Tetragonal Co2NiPtCu4 from first principles

This crystal was built from CoNiCu2 (P4mm; itself made from Ni by substitution) by making a 1 + 1 superlattice of Ni and Pt (001) planes.

Method
VASP relaxed the cell in PBE, with PBE PAW potentials (Co, Ni, Cu, Pt), a 500 eV cutoff, Gaussian smearing of 0.1 eV. That geometry also served for SCAN (VASP). A copy was also relaxed with the machine-learned potential PET-OMat-S.

Computing times, on virtual CPUs of a shared server
Method | k-points | One run
PBE (VASP) | 14×14×3 | 2.1 min on 8 CPUs
SCAN (VASP) | 14×14×3 | 13 min on 8 CPUs
PET-OMat-S | n/a | under 1 s on 1 CPU
One run is the wall time to compute the 8-atom cell from scratch, at fixed geometry with those k-points, plus any analysis of its bands, orbitals and charges, which differs between methods.

The density of states is a broadened average over interpolated bands, and can be 20% or more from the value at the Fermi level itself. The spins were started parallel, and another order may lie lower. The k-mesh alone can make changes of about 3% in the density of states, so its trend here is hardly resolved.

Structure
{"space_group": "P4mm (No. 99)", "abc_angstrom": [2.628, 2.628, 14.072], "angles": [90, 90, 90], "sites": [["Co", "1b", 0.5, 0.5, 0.1337], ["Co", "1b", 0.5, 0.5, 0.6157], ["Pt", "1a", 0, 0, 0.0035], ["Ni", "1a", 0, 0, 0.504], ["Cu", "1b", 0.5, 0.5, 0.3819], ["Cu", "1b", 0.5, 0.5, 0.8639], ["Cu", "1a", 0, 0, 0.258], ["Cu", "1a", 0, 0, 0.7393]]}

Properties
Property | PBE | PET-OMat-S | SCAN
Formation energy (eV/atom) | 0.035 | 0.031 | n/a
Spin moment per atom (μB) | 0.50 | n/a | 0.56
Volume per atom (Å³) | 12.15 | 12.03 | n/a
Bulk modulus (GPa) | n/a | 168 | n/a
Density of states within 0.4 eV of E_F (states/eV per atom) | 0.84 | n/a | 0.61

It has no band gap in PBE.

Stability
At 0 K, PET-OMat-S finds no imaginary vibration at the zone centre. In PBE it is unstable against its elements.